Relaxed structures: SnGe3S4

Biaxial strain was applied to SnGe3S4 in the (001) plane. Positive strain is tensile. Indices refer to the conventional cell of the ordered crystal (C2/m). On the cubic axes of the simpler crystal in which Ge and Sn aren't told apart, (001) is of the type {311}. The atoms and the rest of the lattice relaxed, so that the only stress is the imposed one.

SnGe3S4 (C2/m), unstable to distortion according to a learned potential, relaxed in LDA (VASP):
{"group": "C2/m", "cell": {"a": 12.655, "b": 3.822, "c": 6.689, "beta": 100.5}, "sites": [["Ge", "2d", 0, 0.5, 0.5], ["Ge", "4i", 0.247, 0, 0.7413], ["S", "4i", 0.1267, 0, 0.389], ["S", "4i", 0.1317, 0.5, 0.8624], ["Sn", "2a", 0, 0, 0]]}

SnGe3S4 (C2/m), -1% biaxial strain in the (001) plane, relaxed in r2SCAN (VASP):
{"group": "C2/m", "cell": {"a": 12.744, "b": 3.845, "c": 6.934, "beta": 100.8}, "sites": [["Ge", "2d", 0, 0.5, 0.5], ["Ge", "4i", 0.2388, 0, 0.7298], ["S", "4i", 0.127, 0, 0.3939], ["S", "4i", 0.1281, 0.5, 0.8525], ["Sn", "2a", 0, 0, 0]]}

SnGe3S4 (C2/m), -1% biaxial strain in the (001) plane, relaxed in PBEsol (GPAW):
{"group": "C2/m", "cell": {"a": 12.581, "b": 3.8, "c": 6.784, "beta": 100.96}, "sites": [["Ge", "2d", 0, 0.5, 0.5], ["Ge", "4i", 0.2467, 0, 0.7396], ["S", "4i", 0.1267, 0, 0.3904], ["S", "4i", 0.1315, 0.5, 0.86], ["Sn", "2a", 0, 0, 0]]}

SnGe3S4 (C2/m), -1% biaxial strain in the (001) plane, relaxed in LDA (VASP):
{"group": "C2/m", "cell": {"a": 12.53, "b": 3.784, "c": 6.747, "beta": 100.94}, "sites": [["Ge", "2d", 0, 0.5, 0.5], ["Ge", "4i", 0.2473, 0, 0.7407], ["S", "4i", 0.1266, 0, 0.3898], ["S", "4i", 0.1316, 0.5, 0.861], ["Sn", "2a", 0, 0, 0]]}

SnGe3S4 (C2/m), -2% biaxial strain in the (001) plane, relaxed in r2SCAN (VASP):
{"group": "C2/m", "cell": {"a": 12.615, "b": 3.807, "c": 6.989, "beta": 101.17}, "sites": [["Ge", "2d", 0, 0.5, 0.5], ["Ge", "4i", 0.2399, 0, 0.7295], ["S", "4i", 0.1271, 0, 0.3949], ["S", "4i", 0.1281, 0.5, 0.8509], ["Sn", "2a", 0, 0, 0]]}

SnGe3S4 (C2/m), -2% biaxial strain in the (001) plane, relaxed in PBEsol (GPAW):
{"group": "C2/m", "cell": {"a": 12.455, "b": 3.762, "c": 6.863, "beta": 101.64}, "sites": [["Ge", "2d", 0, 0.5, 0.5], ["Ge", "4i", 0.2472, 0, 0.739], ["S", "4i", 0.1265, 0, 0.3917], ["S", "4i", 0.1314, 0.5, 0.8581], ["Sn", "2a", 0, 0, 0]]}

SnGe3S4 (C2/m), -2% biaxial strain in the (001) plane, relaxed in LDA (VASP):
{"group": "C2/m", "cell": {"a": 12.404, "b": 3.746, "c": 6.832, "beta": 101.71}, "sites": [["Ge", "2d", 0, 0.5, 0.5], ["Ge", "4i", 0.2478, 0, 0.7401], ["S", "4i", 0.1264, 0, 0.3912], ["S", "4i", 0.1315, 0.5, 0.8591], ["Sn", "2a", 0, 0, 0]]}

SnGe3S4 (C2/m), -3% biaxial strain in the (001) plane, relaxed in r2SCAN (VASP):
{"group": "C2/m", "cell": {"a": 12.487, "b": 3.768, "c": 7.077, "beta": 101.7}, "sites": [["Ge", "2d", 0, 0.5, 0.5], ["Ge", "4i", 0.241, 0, 0.7287], ["S", "4i", 0.1272, 0, 0.3966], ["S", "4i", 0.1278, 0.5, 0.8484], ["Sn", "2a", 0, 0, 0]]}

SnGe3S4 (C2/m), -3% biaxial strain in the (001) plane, relaxed in PBEsol (GPAW):
{"group": "C2/m", "cell": {"a": 12.33, "b": 3.723, "c": 6.952, "beta": 102.3}, "sites": [["Ge", "2d", 0, 0.5, 0.5], ["Ge", "4i", 0.2477, 0, 0.7382], ["S", "4i", 0.1264, 0, 0.3932], ["S", "4i", 0.1312, 0.5, 0.8558], ["Sn", "2a", 0, 0, 0]]}

SnGe3S4 (C2/m), -3% biaxial strain in the (001) plane, relaxed in LDA (VASP):
{"group": "C2/m", "cell": {"a": 12.279, "b": 3.708, "c": 6.916, "beta": 102.34}, "sites": [["Ge", "2d", 0, 0.5, 0.5], ["Ge", "4i", 0.2482, 0, 0.7394], ["S", "4i", 0.1263, 0, 0.3925], ["S", "4i", 0.1313, 0.5, 0.857], ["Sn", "2a", 0, 0, 0]]}

SnGe3S4 (C2/m), -3% biaxial strain in the (001) plane, other dimensions held, relaxed in r2SCAN (VASP):
{"group": "C2/m", "cell": {"a": 12.486, "b": 3.768, "c": 6.879, "beta": 100.15}, "sites": [["Ge", "2d", 0, 0.5, 0.5], ["Ge", "4i", 0.2426, 0, 0.732], ["S", "4i", 0.1275, 0, 0.3935], ["S", "4i", 0.1288, 0.5, 0.8531], ["Sn", "2a", 0, 0, 0]]}

SnGe3S4 (C2/m), -3% biaxial strain in the (001) plane, other dimensions held, relaxed in PBEsol (GPAW):
{"group": "C2/m", "cell": {"a": 12.327, "b": 3.723, "c": 6.721, "beta": 100.22}, "sites": [["Ge", "2d", 0, 0.5, 0.5], ["Ge", "4i", 0.2494, 0, 0.7414], ["S", "4i", 0.1268, 0, 0.3907], ["S", "4i", 0.1319, 0.5, 0.8602], ["Sn", "2a", 0, 0, 0]]}

SnGe3S4 (C2/m), -3% biaxial strain in the (001) plane, other dimensions held, relaxed in LDA (VASP):
{"group": "C2/m", "cell": {"a": 12.276, "b": 3.708, "c": 6.682, "beta": 100.19}, "sites": [["Ge", "2d", 0, 0.5, 0.5], ["Ge", "4i", 0.2499, 0, 0.7423], ["S", "4i", 0.1267, 0, 0.3901], ["S", "4i", 0.132, 0.5, 0.8609], ["Sn", "2a", 0, 0, 0]]}
